Relaxed structures: ZrSe3

Hydrostatic pressure was applied to ZrSe3. The atoms and the lattice relaxed at each pressure.

ZrSe3 (Cmcm), at 1 GPa, relaxed in r2SCAN+D3(BJ) (VASP):
{"group": "Cmcm", "cell": {"a": 5.387, "b": 18.808, "c": 3.743}, "sites": [["Se", "4c", 0, 0.2773, 0.75], ["Se", "8g", 0.2181, 0.0856, 0.75], ["Zr", "4c", 0, 0.1718, 0.25]]}

ZrSe3 (Cmcm), at 1 GPa, relaxed in rev-vdW-DF2 (VASP):
{"group": "Cmcm", "cell": {"a": 5.354, "b": 18.705, "c": 3.709}, "sites": [["Se", "4c", 0, 0.2781, 0.25], ["Se", "8g", 0.2285, 0.0837, 0.25], ["Zr", "4c", 0, 0.1692, 0.75]]}

ZrSe3 (Cmcm), at 2 GPa, relaxed in r2SCAN+D3(BJ) (VASP):
{"group": "Cmcm", "cell": {"a": 5.348, "b": 18.598, "c": 3.728}, "sites": [["Se", "4c", 0, 0.2777, 0.25], ["Se", "8g", 0.22, 0.0841, 0.25], ["Zr", "4c", 0, 0.171, 0.75]]}

ZrSe3 (Cmcm), at 2 GPa, relaxed in rev-vdW-DF2 (VASP):
{"group": "Cmcm", "cell": {"a": 5.277, "b": 18.334, "c": 3.69}, "sites": [["Se", "4c", 0, 0.278, 0.25], ["Se", "8g", 0.2404, 0.081, 0.25], ["Zr", "4c", 0, 0.1658, 0.75]]}

ZrSe3 (Cmcm), at 3 GPa, relaxed in r2SCAN+D3(BJ) (VASP):
{"group": "Cmcm", "cell": {"a": 5.326, "b": 18.433, "c": 3.712}, "sites": [["Se", "4c", 0, 0.2781, 0.25], ["Se", "8g", 0.221, 0.0829, 0.25], ["Zr", "4c", 0, 0.1705, 0.75]]}

ZrSe3 (Cmcm), at 3 GPa, relaxed in rev-vdW-DF2 (VASP):
{"group": "Cmcm", "cell": {"a": 5.255, "b": 18.188, "c": 3.674}, "sites": [["Se", "4c", 0, 0.2783, 0.25], ["Se", "8g", 0.2422, 0.08, 0.25], ["Zr", "4c", 0, 0.1652, 0.75]]}

ZrSe3 (Cmcm), at 4 GPa, relaxed in r2SCAN+D3(BJ) (VASP):
{"group": "Cmcm", "cell": {"a": 5.294, "b": 18.289, "c": 3.697}, "sites": [["Se", "4c", 0, 0.2784, 0.25], ["Se", "8g", 0.2229, 0.0819, 0.25], ["Zr", "4c", 0, 0.1698, 0.75]]}

ZrSe3 (Cmcm), at 4 GPa, relaxed in rev-vdW-DF2 (VASP):
{"group": "Cmcm", "cell": {"a": 5.238, "b": 18.069, "c": 3.658}, "sites": [["Se", "4c", 0, 0.2786, 0.25], ["Se", "8g", 0.2434, 0.0793, 0.25], ["Zr", "4c", 0, 0.1648, 0.75]]}
